Computed properties of HfPd6In (P4/mmm)

The starting structure is a calculated one from the Alexandria database (agm005771614).

r2SCAN: meta-GGA DFT (our DFT code), gave the structure
HSE06: hybrid DFT (our DFT code), relaxed for itself
PBEsol: plane-wave DFT (our DFT code), relaxed for itself

Computing times, on virtual CPUs of a shared AMD EPYC server
Method | k-points | One run
r2SCAN (our DFT code) | 10×10×5 | 98 s on 1 CPU
PBEsol (our DFT code) | 10×10×5 | 42 s on 1 CPU
r2SCAN+SOC (our DFT code) | 10×10×5 | 3 min on 2 CPUs
rMS-RPBEl (VASP) | 10×10×5 | not given
HISS (our DFT code) | 8×8×4 | 2.4 min on 6 CPUs
HSE06 (our DFT code) | 8×8×4 | 2.4 min on 6 CPUs
One run is the wall time to compute the 8-atom cell from scratch, at fixed geometry with those k-points, plus any analysis of its bands, orbitals and charges, which differs between methods.

HSE06 tends to make a metal's bands too wide and its moments too large, so a GGA is often nearer to measurement. The density of states is a broadened average over interpolated bands, and can be 20% or more from the value at the Fermi level itself.

Property | Method and value
Formation energy (eV/atom) | r2SCAN gives −0.726, HSE06 gives −0.878, PBEsol gives −0.711
Volume per atom (Å³) | r2SCAN gives 15.89, HSE06 gives 15.93, PBEsol gives 15.57
Bulk modulus (GPa) | PBEsol gives 185
Density of states at E_F (states/eV per atom) | r2SCAN gives 0.30, HSE06 gives 0.15, PBEsol gives 0.41
Shear modulus (GPa) | PBEsol gives 74
Debye temperature from elasticity (K) | PBEsol gives 326

It has no band gap in r2SCAN, and the states at the Fermi level are mainly Pd d. It has none in HISS or HSE06 either.

At 0 K, r2SCAN finds no imaginary vibration at the zone centre.

The crystal is tetragonal (P4/mmm). Its primitive cell in JSON:
{"lattice_angstrom": [[3.9927, 0.0, 0.0], [0.0, 3.9927, 0.0], [0.0, 0.0, 7.9765]], "species": ["Pd", "Pd", "Pd", "Pd", "Pd", "Pd", "In", "Hf"], "fractional": [[0.5, 0.5, 0.0], [0.5, 0.5, 0.5], [0.0, 0.5, 0.2452], [0.0, 0.5, 0.7548], [0.5, 0.0, 0.2452], [0.5, 0.0, 0.7548], [0.0, 0.0, 0.5], [0.0, 0.0, 0.0]]}